Ho2CoPtO6 (P21/c)

The starting structure is Materials Project mp-1212356.

Method
VASP relaxed the atoms and the lattice in PBE+U, with PBE PAW potentials (O, Co, Ho_3, Pt), a 520 eV cutoff, Gaussian smearing of 0.05 eV, U = 3.32 eV on Co d and 5×4×3 k-points along the computed cell's own vectors. r2SCAN was run once at that geometry, with no U, from the same starting spins. The spins are collinear and spin–orbit coupling is left out, so no moment has an orbital part. An atom's moment is the part within a sphere round it, so the atoms' moments needn't add up to the cell's. In a test, such moments on V to Ni lay typically 0.2 to 0.4 μB from measured ordered moments. In a test, a search of spin orders like the one below ended with antiparallel spins for three in four known antiferromagnets, and with parallel ones for seven in eight ferromagnets.

Computing times, on virtual CPUs of a shared Intel Xeon server
Method | k-points | Work | Runs | Total CPU time
PBE+U (VASP) | 5×4×3 | 1 cell of 20 atoms, relaxed | 3 | 2.3 h
r2SCAN (VASP) | 5×4×3 | 1 cell of 20 atoms, fixed geometry | 1 | 1.8 h
A total includes any relaxation, mostly from another method's geometry, and further runs for band edges, spin states, other properties or references, whose cells and meshes can differ.

The 4f electrons of Ho are frozen in the core, as in Ho³⁺, so no computed moment includes theirs. By Hund's rules the free ion has 10 μB, from spin and orbit together, and a crystal's field can lower that. The PBE+U formation energy is against the pure elements, each relaxed by the same method but with no U on Co. It includes the fitted corrections of Wang et al. (2021) that the Materials Project uses: −0.687 eV for each O and −1.638 eV for each Co. In a test on known compounds, such values lay typically 0.05 eV per atom from measured enthalpies, and over 0.18 in one case of ten. It doesn't show whether the crystal is stable against other compounds.

Structure
The crystal is monoclinic (P21/c). Its 20-atom cell in extended XYZ format, in Å:
20
Lattice="5.2983 0 -0.0158 0 5.7523 0 -5.286 0 7.688" pbc="T T T"
O 3.332 2.578 1.921
O -3.32 3.174 5.752
O -0.677 5.454 1.908
O 0.689 0.298 5.765
O 1.696 4.627 3.34
O -1.683 1.125 4.333
O 0.96 1.751 0.489
O -0.947 4.002 7.184
O 0.982 1.789 3.362
O -0.97 3.963 4.31
O 1.673 4.665 0.466
O -1.661 1.087 7.206
Co 2.649 2.876 -0.008
Co 0.006 0 3.836
Ho 2.516 0.441 1.91
Ho -2.504 5.312 5.762
Ho 0.139 3.317 1.918
Ho -0.127 2.436 5.754
Pt -2.643 2.876 3.844
Pt 0 0 0

Spin moments in μB, without the 4f electrons of Ho, in the same order of atoms:
PBE+U: 0.04 0.04 0.04 0.04 0.04 0.04 0.04 0.04 0.04 0.04 0.04 0.04 2.66 2.66 0.00 0.00 0.00 0.00 0.06 0.06
r2SCAN: 0.05 0.05 0.05 0.05 0.05 0.05 0.05 0.05 0.04 0.04 0.04 0.04 2.62 2.62 0.00 0.00 0.00 0.00 0.06 0.06

Results
Net spin moment of the 20-atom cell, without the 4f electrons of Ho: PBE+U gives 6.00 μB, r2SCAN gives 6.00 μB
Formation energy: PBE+U gives −2.606 eV/atom
Volume: PBE+U gives 11.69 Å³ per atom

In PBE+U the state given has parallel spins, and a gap at the computed k-points. Its spins started with sizes of 4 μB on Co. The crystal was first relaxed from a start with parallel spins, and one other pattern of signs was then tried at that geometry. The first state is the one given. The other had antiparallel spins that cancel, and lay 1 meV per atom of Co above it. So small a difference leaves the true order open. The relaxation kept the symmetry of the atoms and their starting spins. Any distortions of under 0.02 Å were then averaged out.